Relaxed structures: Ti3Sn

A uniaxial stress strained Ti3Sn along [001]. Positive strain is tensile. Indices refer to the conventional cell of the ordered crystal (Pmmn). On the hexagonal axes of the simpler crystal in which Ti and Sn aren't told apart, [001] is of the type <10-10>. The atoms and the rest of the lattice relaxed, so that the only stress is the imposed one.

Ti3Sn (Pmmn), relaxed in r2SCAN (VASP):
{"group": "Pmmn", "origin": 2, "cell": {"a": 4.758, "b": 5.71, "c": 5.264}, "sites": [["Sn", "2b", 0.25, 0.75, 0.1592], ["Ti", "2a", 0.25, 0.25, 0.1467], ["Ti", "4e", 0.25, 0.0011, 0.6445]]}

Ti3Sn (Pmmn), relaxed in PBEsol (VASP):
{"group": "Pmmn", "origin": 2, "cell": {"a": 4.709, "b": 5.652, "c": 5.214}, "sites": [["Sn", "2b", 0.25, 0.75, 0.1587], ["Ti", "2a", 0.25, 0.25, 0.1488], ["Ti", "4e", 0.25, 0.0006, 0.6448]]}

Ti3Sn (Pmmn), -1% uniaxial strain along [001], relaxed in r2SCAN (VASP):
{"group": "Pmmn", "origin": 2, "cell": {"a": 4.77, "b": 5.724, "c": 5.212}, "sites": [["Sn", "2b", 0.25, 0.75, 0.1594], ["Ti", "2a", 0.25, 0.25, 0.1475], ["Ti", "4e", 0.25, 0.0013, 0.6457]]}

Ti3Sn (Pmmn), -1% uniaxial strain along [001], relaxed in PBEsol (VASP):
{"group": "Pmmn", "origin": 2, "cell": {"a": 4.722, "b": 5.667, "c": 5.162}, "sites": [["Sn", "2b", 0.25, 0.75, 0.159], ["Ti", "2a", 0.25, 0.25, 0.1495], ["Ti", "4e", 0.25, 0.0009, 0.6461]]}

Ti3Sn (Pmmn), +1% uniaxial strain along [001], relaxed in r2SCAN (VASP):
{"group": "Pmmn", "origin": 2, "cell": {"a": 4.745, "b": 5.696, "c": 5.318}, "sites": [["Sn", "2b", 0.25, 0.75, 0.1591], ["Ti", "2a", 0.25, 0.25, 0.1461], ["Ti", "4e", 0.25, 0.001, 0.6434]]}

Ti3Sn (Pmmn), +1% uniaxial strain along [001], relaxed in PBEsol (VASP):
{"group": "Pmmn", "origin": 2, "cell": {"a": 4.695, "b": 5.639, "c": 5.266}, "sites": [["Sn", "2b", 0.25, 0.75, 0.1586], ["Ti", "2a", 0.25, 0.25, 0.1481], ["Ti", "4e", 0.25, 0.0004, 0.6438]]}

Ti3Sn (Pmmn), +2% uniaxial strain along [001], relaxed in r2SCAN (VASP):
{"group": "Pmmn", "origin": 2, "cell": {"a": 4.732, "b": 5.684, "c": 5.37}, "sites": [["Sn", "2b", 0.25, 0.75, 0.1591], ["Ti", "2a", 0.25, 0.25, 0.1455], ["Ti", "4e", 0.25, 0.0009, 0.6424]]}

Ti3Sn (Pmmn), +2% uniaxial strain along [001], relaxed in PBEsol (VASP):
{"group": "Pmmn", "origin": 2, "cell": {"a": 4.68, "b": 5.627, "c": 5.318}, "sites": [["Sn", "2b", 0.25, 0.75, 0.1585], ["Ti", "2a", 0.25, 0.25, 0.1476], ["Ti", "4e", 0.25, 0.0001, 0.6428]]}

Ti3Sn (Pmmn), +2% uniaxial strain along [001], other dimensions held, relaxed in r2SCAN (VASP):
{"group": "Pmmn", "origin": 2, "cell": {"a": 4.758, "b": 5.71, "c": 5.37}, "sites": [["Sn", "2b", 0.25, 0.75, 0.1591], ["Ti", "2a", 0.25, 0.25, 0.146], ["Ti", "4e", 0.25, 0.001, 0.6426]]}

Ti3Sn (Pmmn), +2% uniaxial strain along [001], other dimensions held, relaxed in PBEsol (VASP):
{"group": "Pmmn", "origin": 2, "cell": {"a": 4.709, "b": 5.652, "c": 5.318}, "sites": [["Sn", "2b", 0.25, 0.75, 0.1586], ["Ti", "2a", 0.25, 0.25, 0.1479], ["Ti", "4e", 0.25, 0.0003, 0.643]]}
